Relaxed structures: Hf2TiPd4As4

In Hf2TiPd4As4, one Hf atom in 6 (15-fold site) was replaced by Sc, Zr or Lu. All runs used one cell of 33 atoms, in which the atoms and the lattice relaxed.

Hf2TiPd4As4 (P1), relaxed in HSE12s:
33
Lattice="6.4795 -3.8423 -0.0105 0.1019 -3.8432 -7.6417 6.4804 7.686 -0.0099" pbc="T T T"
Hf 6.582 -3.843 -7.638
Hf 6.582 0 -7.638
Hf 6.583 3.843 -7.638
Ti 3.31 -3.842 -6.667
Ti 3.311 0.001 -6.667
Ti 9.791 0.001 -6.677
As 1.637 -1.922 -6.154
As 8.116 -1.921 -6.164
As 8.117 1.921 -6.164
Pd 5.389 -5.763 -5.741
Pd 5.389 -1.92 -5.741
Pd 5.389 1.923 -5.741
Pd 7.16 -3.843 -4.802
Pd 7.161 0 -4.802
Pd 7.161 3.843 -4.802
As 4.411 -3.841 -4.412
As 4.411 0.002 -4.411
As 10.891 0.002 -4.422
Hf 5.954 -1.921 -2.919
Hf 5.954 1.921 -2.919
Hf 12.434 1.922 -2.929
As 1.324 0 -2.399
As 7.804 0 -2.409
As 7.804 3.843 -2.409
Pd 3.919 -0.001 -1.994
Pd 10.398 0 -2.004
Pd 10.399 3.843 -2.004
Pd 8.494 -1.921 -0.979
Pd 8.495 1.921 -0.979
Pd 8.495 5.764 -0.979
As 4.572 -1.922 -0.465
As 4.573 1.921 -0.465
As 11.052 1.921 -0.475

Sc substituting for Hf (15-fold site) in Hf2TiPd4As4 (P1), 1 in 6, relaxed in r2SCAN:
33
Lattice="6.4874 -3.8632 0.012 0.0753 -3.8637 -7.6625 6.4882 7.7276 0.0121" pbc="T T T"
Ti 3.281 -3.865 -6.654
Ti 3.281 0 -6.664
Ti 9.763 0.009 -6.657
As 8.096 -1.928 -6.15
As 1.614 -1.923 -6.142
As 8.1 1.924 -6.13
Pd 5.37 -5.775 -5.738
Pd 5.361 -1.934 -5.737
Pd 5.369 1.915 -5.742
Pd 7.135 -3.851 -4.817
Pd 7.124 -0.008 -4.811
Pd 7.139 3.864 -4.808
As 4.412 -3.862 -4.377
As 4.409 0.001 -4.383
As 10.924 0.001 -4.395
Hf 5.959 -1.94 -2.894
Hf 5.965 1.931 -2.907
Hf 12.456 1.94 -2.888
As 1.341 0.001 -2.431
As 7.828 -0.01 -2.419
As 7.828 3.865 -2.413
Pd 3.915 0.007 -1.966
Pd 10.415 -0.004 -1.977
Pd 10.409 3.861 -1.945
Pd 8.481 1.924 -0.953
Pd 8.481 -1.926 -0.933
Pd 8.481 5.791 -0.936
As 4.584 -1.926 -0.455
As 4.582 1.935 -0.458
As 11.077 1.924 -0.449
Sc 0.008 0 -0.002
Hf 6.482 0.001 0
Hf 6.484 3.864 0

Sc substituting for Hf (15-fold site) in Hf2TiPd4As4 (P1), 1 in 6, relaxed in PBEsol:
33
Lattice="6.3952 -3.8483 0.0247 0.0598 -3.8476 -7.6076 6.3954 7.6969 0.0236" pbc="T T T"
Ti 3.213 -3.848 -6.621
Ti 3.211 0.001 -6.631
Ti 9.602 0.007 -6.611
As 1.564 -1.917 -6.092
As 7.957 -1.921 -6.085
As 7.959 1.919 -6.069
Pd 5.275 -5.756 -5.672
Pd 5.265 -1.925 -5.669
Pd 5.273 1.91 -5.675
Pd 7.03 -3.837 -4.768
Pd 7.021 -0.008 -4.763
Pd 7.034 3.849 -4.761
As 4.317 -3.848 -4.339
As 4.312 0.003 -4.344
As 10.734 0.001 -4.34
Hf 5.88 -1.931 -2.855
Hf 5.886 1.923 -2.864
Hf 12.283 1.93 -2.836
As 1.35 0.001 -2.423
As 7.748 -0.008 -2.4
As 7.748 3.85 -2.396
Pd 3.868 0.005 -1.933
Pd 10.274 -0.003 -1.927
Pd 10.269 3.847 -1.903
Pd 8.363 -1.92 -0.923
Pd 8.368 1.918 -0.941
Pd 8.365 5.771 -0.927
As 4.511 -1.922 -0.432
As 4.503 1.927 -0.434
As 10.912 1.92 -0.413
Sc 6.397 -3.848 0.017
Hf 6.383 0.003 0.007
Hf 6.386 3.846 0.007

Zr substituting for Hf (15-fold site) in Hf2TiPd4As4 (P1), 1 in 6, relaxed in r2SCAN:
33
Lattice="6.4995 -3.8613 -0.0054 0.0967 -3.8613 -7.6653 6.4992 7.7221 -0.0052" pbc="T T T"
Hf 6.602 -3.869 -7.668
Hf 6.601 0.007 -7.667
Zr 13.092 0 -7.674
Ti 3.309 -3.857 -6.685
Ti 3.311 0 -6.686
Ti 9.806 -0.003 -6.692
As 1.626 -1.928 -6.17
As 8.125 -1.933 -6.171
As 8.126 1.927 -6.175
Pd 5.41 -1.933 -5.753
Pd 5.399 -5.782 -5.743
Pd 5.398 1.919 -5.743
Pd 7.155 -3.862 -4.817
Pd 7.153 -0.001 -4.82
Pd 7.149 3.86 -4.812
As 4.415 -3.857 -4.407
As 4.417 -0.008 -4.409
As 10.922 -0.002 -4.42
Hf 5.977 -1.931 -2.919
Hf 5.976 1.928 -2.916
Hf 12.477 1.929 -2.924
As 1.346 0.002 -2.424
As 7.838 0 -2.429
As 7.84 3.859 -2.425
Pd 3.939 0.003 -1.987
Pd 10.44 0.004 -1.997
Pd 10.44 3.858 -1.988
Pd 8.529 -1.922 -0.98
Pd 8.509 1.929 -0.973
Pd 8.526 5.787 -0.98
As 4.588 -1.922 -0.465
As 4.602 1.933 -0.467
As 11.086 1.923 -0.47

Zr substituting for Hf (15-fold site) in Hf2TiPd4As4 (P1), 1 in 6, relaxed in PBEsol:
33
Lattice="6.4117 -3.8435 0.0057 0.0821 -3.8439 -7.6104 6.4112 7.6862 0.0066" pbc="T T T"
Ti 3.243 -3.841 -6.648
Ti 3.244 -0.001 -6.647
Ti 9.653 -0.003 -6.642
As 1.583 -1.922 -6.117
As 7.995 -1.924 -6.106
As 7.995 1.92 -6.111
Pd 5.307 -5.757 -5.68
Pd 5.317 -1.924 -5.689
Pd 5.306 1.912 -5.679
Pd 7.057 -3.846 -4.775
Pd 7.056 -0.001 -4.777
Pd 7.052 3.841 -4.77
As 4.325 -3.84 -4.367
As 4.326 -0.008 -4.368
As 10.743 -0.002 -4.366
Hf 5.902 -1.923 -2.876
Hf 5.902 1.919 -2.874
Hf 12.314 1.921 -2.869
As 1.361 0.002 -2.42
As 7.767 0 -2.415
As 7.767 3.841 -2.411
Pd 3.893 0.002 -1.952
Pd 10.304 0.005 -1.95
Pd 10.302 3.841 -1.945
Pd 8.415 -1.915 -0.971
Pd 8.395 1.92 -0.962
Pd 8.41 5.761 -0.97
As 4.516 -1.916 -0.442
As 4.529 1.924 -0.444
As 10.926 1.917 -0.435
Zr 6.404 -3.843 -0.001
Hf 6.411 -0.008 0
Hf 6.41 3.851 0.001

Zr substituting for Hf (15-fold site) in Hf2TiPd4As4 (P1), 1 in 6, relaxed in HSE12s:
33
Lattice="6.4795 -3.8466 -0.0103 0.1015 -3.8478 -7.6434 6.4802 7.6944 -0.0091" pbc="T T T"
Zr 13.055 0.001 -7.65
Hf 6.582 -3.853 -7.639
Hf 6.581 0.006 -7.638
Ti 3.308 -3.844 -6.67
Ti 3.31 0 -6.668
Ti 9.787 -0.002 -6.678
As 1.633 -1.923 -6.16
As 8.115 -1.925 -6.162
As 8.114 1.922 -6.171
Pd 5.381 -5.761 -5.736
Pd 5.39 -1.924 -5.743
Pd 5.381 1.917 -5.735
Pd 7.162 -3.848 -4.8
Pd 7.161 0 -4.803
Pd 7.159 3.846 -4.796
As 4.408 -3.842 -4.412
As 4.41 -0.004 -4.412
As 10.894 0.002 -4.425
Hf 5.955 -1.923 -2.922
Hf 5.954 1.923 -2.919
Hf 12.436 1.923 -2.931
As 1.328 0.001 -2.397
As 7.803 0.001 -2.409
As 7.804 3.845 -2.405
Pd 3.922 0 -1.994
Pd 10.402 0.004 -2.007
Pd 10.403 3.843 -2.001
Pd 8.506 -1.918 -0.984
Pd 8.491 1.922 -0.975
Pd 8.504 5.767 -0.984
As 4.568 -1.921 -0.464
As 4.577 1.924 -0.466
As 11.047 1.919 -0.473

Lu substituting for Hf (15-fold site) in Hf2TiPd4As4 (P1), 1 in 6, relaxed in r2SCAN:
33
Lattice="6.5082 -3.8676 0.0116 0.0761 -3.8682 -7.6776 6.5094 7.7373 0.0114" pbc="T T T"
Lu 0.081 -3.867 -7.675
Ti 3.307 -3.862 -6.653
Ti 3.296 0.002 -6.676
Ti 9.785 0.001 -6.669
As 8.118 -1.93 -6.17
As 1.64 -1.914 -6.141
As 8.147 1.916 -6.126
Pd 5.38 -1.937 -5.753
Pd 5.378 -5.773 -5.744
Pd 5.38 1.909 -5.749
Pd 7.151 -3.853 -4.842
Pd 7.141 -0.011 -4.82
Pd 7.166 3.87 -4.799
As 4.43 -3.86 -4.371
As 4.428 -0.004 -4.393
As 10.963 0 -4.414
Hf 5.977 -1.941 -2.905
Hf 5.986 1.933 -2.914
Hf 12.498 1.943 -2.899
As 1.363 0.004 -2.475
As 7.848 -0.012 -2.426
As 7.851 3.87 -2.405
Pd 3.923 0.021 -1.982
Pd 10.449 -0.013 -2
Pd 10.447 3.863 -1.936
Pd 8.501 1.92 -0.959
Pd 8.52 -1.919 -0.935
Pd 8.514 5.796 -0.938
As 4.574 -1.898 -0.459
As 4.601 1.94 -0.461
As 11.088 1.896 -0.455
Hf 6.502 -0.002 -0.006
Hf 6.505 3.871 0.003

Lu substituting for Hf (15-fold site) in Hf2TiPd4As4 (P1), 1 in 6, relaxed in PBEsol:
33
Lattice="6.4166 -3.8527 0.0244 0.0604 -3.8522 -7.6203 6.4175 7.7068 0.0231" pbc="T T T"
Ti 3.237 -3.845 -6.619
Ti 3.225 0.002 -6.641
Ti 9.625 0 -6.621
As 1.588 -1.909 -6.089
As 7.979 -1.923 -6.103
As 8.006 1.912 -6.063
Pd 5.286 -5.754 -5.676
Pd 5.286 -1.928 -5.683
Pd 5.287 1.904 -5.681
Pd 7.048 -3.839 -4.789
Pd 7.04 -0.011 -4.771
Pd 7.062 3.854 -4.753
As 4.333 -0.003 -4.352
As 10.775 0 -4.357
As 4.336 -3.846 -4.333
Hf 5.898 -1.933 -2.863
Hf 5.907 1.926 -2.871
Hf 12.326 1.933 -2.845
As 1.374 0.004 -2.463
As 7.77 -0.011 -2.407
As 7.772 3.855 -2.389
Pd 3.878 0.018 -1.945
Pd 10.307 -0.01 -1.946
Pd 10.305 3.848 -1.896
Pd 8.403 -1.913 -0.926
Pd 8.387 1.915 -0.947
Pd 8.398 5.775 -0.93
As 4.501 -1.897 -0.435
As 4.523 1.932 -0.436
As 10.923 1.894 -0.418
Lu 6.416 -3.852 0.02
Hf 6.403 -0.001 0.002
Hf 6.407 3.855 0.01
